Magnetic moments of Gd4Pt15Pd (P4/mmm)

The starting structure is that of HfPt4 (P4/mmm), with Hf replaced by Gd, and the Pt on one of its sites replaced by Pd.

Method
VASP relaxed the atoms and the lattice in PBE+U, with PBE PAW potentials (Pd, Gd, Pt), a 520 eV cutoff, Gaussian smearing of 0.1 eV, U = 6 eV on Gd f and 7×7×1 k-points along the computed cell's own vectors. The spins are collinear and spin–orbit coupling is left out, so no moment has an orbital part. An atom's moment is the part within a sphere round it, so the atoms' moments needn't add up to the cell's.

Computing times, on virtual CPUs of a shared Intel Xeon server
Method | k-points | Work | Runs | Total CPU time
PBE+U (VASP) | 7×7×1 | 1 cell of 20 atoms, relaxed | 4 | 35 h
A total includes any relaxation, mostly from another method's geometry, and further runs for band edges, spin states, other properties or references, whose cells and meshes can differ.

The PBE+U formation energy is against the pure elements, each relaxed by the same method, and has no fitted corrections. In a test on known compounds, such values lay typically 0.05 eV per atom from measured enthalpies, and over 0.18 in one case of ten. It doesn't show whether the crystal is stable against other compounds.

Results
Net spin moment of the 20-atom cell: PBE+U gives 28.11 μB
Formation energy: PBE+U gives −0.717 eV/atom
Volume: PBE+U gives 17.42 Å³ per atom

In PBE+U the state given has parallel spins, and no gap or one of under 0.1 eV. Its spins started with sizes of 7 μB on Gd. The crystal was relaxed from a start with parallel spins. No other order was tried, so the true one is left open. The relaxation kept the symmetry of the atoms and their starting spins. Any distortions of under 0.02 Å were then averaged out.

Structure
The crystal is tetragonal, P4/mmm (No. 123), with a = 4.116 Å, c = 20.563 Å. These and the sites are of the conventional cell, and the computed one has 20 atoms.

Element | Site | Position | Spin moment in PBE+U (μB)
Pd | 1a | 0, 0, 0 | 0.00
Gd | 2g | 0, 0, 0.1954 | 6.88
Gd | 2g | 0, 0, 0.3986 | 6.88
Pt | 1c | 1/2, 1/2, 0 | −0.01
Pt | 2h | 1/2, 1/2, 0.1944 | −0.03
Pt | 2h | 1/2, 1/2, 0.3978 | −0.04
Pt | 4i | 0, 1/2, 0.0929 | −0.02
Pt | 4i | 0, 1/2, 0.2966 | −0.03
Pt | 2e | 0, 1/2, 1/2 | −0.04